Tetragonal RuNi2Si2 from first principles

RuNi2Si2 was derived from WNi2Si2 (I4/mmm; itself made from HfNi2Si2 by substitution) by replacing W by Ru.

How was it computed?
We optimised the atoms and lattice with plane-wave r2SCAN in VASP, keeping the symmetry. We then ran RPA@r2SCAN (VASP) on the result. For comparison we relaxed it with PBEsol (VASP).

Computing times, on virtual CPUs of a shared Intel Xeon server
Method | k-points | One run
r2SCAN (VASP) | 12×12×12 | 92 s on 4 CPUs
PBEsol (VASP) | 12×12×12 | 89 s on 1 CPU
rMGGAC (VASP) | 12×12×12 | 16 min on 6 CPUs
rSCAN (VASP) | 12×12×12 | 4 min on 2 CPUs
HSE06 (VASP) | 7×7×7 | 25 min on 16 CPUs
RPA@r2SCAN (VASP) | n/a | 70 min on 16 CPUs
One run is the wall time to compute the 5-atom cell from scratch, at fixed geometry with those k-points, plus any analysis of its bands, orbitals and charges, which differs between methods. The RPA's time for a cell covers about twenty starts of its program, on the primitive cell and several k-meshes, which count as one run.

A machine-learned potential finds that this structure, once disturbed, distorts and gains at least 175 meV per atom. The properties listed below are for a state with no moment on Ni. The RPA's numerical error is about 5 meV per atom in a crystal with a clear gap and 15 in one without, or at times three times that, so it doesn't resolve smaller differences. Its formation energies count from magnetic elements whose own energies can be 0.1 to 0.2 eV per atom off. The density of states is a broadened average over interpolated bands, and can be 20% or more from the value at the Fermi level itself.

Where are the atoms?
data_RuNi2Si2
_symmetry_space_group_name_H-M 'I4/mmm'
_symmetry_Int_Tables_number 139
_cell_length_a 3.454
_cell_length_b 3.454
_cell_length_c 10.198
_cell_angle_alpha 90
_cell_angle_beta 90
_cell_angle_gamma 90
loop_
_atom_site_label
_atom_site_fract_x
_atom_site_fract_y
_atom_site_fract_z
Si1 0 0 0.3896
Ni1 0 0.5 0.25
Ru1 0 0 0

What does the calculation predict?
Formation energy (eV/atom): r2SCAN gives −0.243, PBEsol gives −0.305, RPA@r2SCAN gives −0.145
Volume per atom (Å³): r2SCAN gives 12.17, PBEsol gives 12.08
Density of states at E_F (states/eV per atom): r2SCAN gives 0.41, PBEsol gives 0.45

It has no band gap in r2SCAN, and the states at the Fermi level are mainly Ru d and Ni d.

What is known of its stability?
At 0 K, the machine-learned potential SevenNet-0 finds it unstable against strain.